Relaxed structures: Rh4CoNi4

Films of Rh4CoNi4 were cut with (100) or (110) faces. Each has the bulk's composition, and bare surfaces. Indices refer to the conventional cell of the ordered crystal (I4/mmm). The in-plane lattice was held at the bulk's, and all atoms relaxed.

The (100) surface of Rh4CoNi4 (I4/mmm), 7.6 Å film, spin-polarized, relaxed in PBEsol (Quantum ESPRESSO):
18
Lattice="3.6587 0 0 0 7.6221 0 0 0 19.4806" pbc="T T F"
Rh 0 0 6.54
Ni 0 2.624 6.718
Ni 0 4.999 6.718
Rh 1.829 1.332 7.792
Co 1.829 3.811 7.818
Rh 1.829 6.29 7.792
Rh 0 0 9.142
Ni 0 2.567 9.096
Ni 0 5.055 9.096
Rh 1.829 3.811 10.339
Ni 1.829 1.244 10.385
Ni 1.829 6.378 10.385
Co 0 0 11.662
Rh 0 2.479 11.688
Rh 0 5.143 11.688
Ni 1.829 1.188 12.763
Ni 1.829 6.435 12.763
Rh 1.829 3.811 12.94

The (110) surface of Rh4CoNi4 (I4/mmm), 10.8 Å film, spin-polarized, relaxed in PBEsol (Quantum ESPRESSO):
18
Lattice="5.6916 0.0002 0 -1.1761 3.4645 0 0 0 21.924" pbc="T T F"
Rh 3.457 1.173 6.483
Rh 1.059 2.291 6.483
Ni 0 0 6.584
Ni 1.686 0.572 8.218
Co -0.588 1.732 8.236
Ni 2.83 2.892 8.218
Ni 0 0 10.003
Rh 3.445 1.17 10.024
Rh 1.07 2.295 10.024
Rh 1.658 0.563 11.9
Ni -0.588 1.732 11.921
Rh 2.857 2.902 11.9
Co 0 0 13.688
Ni 3.418 1.16 13.706
Ni 1.098 2.304 13.706
Ni -0.588 1.732 15.34
Rh 1.647 0.559 15.441
Rh 2.869 2.906 15.441
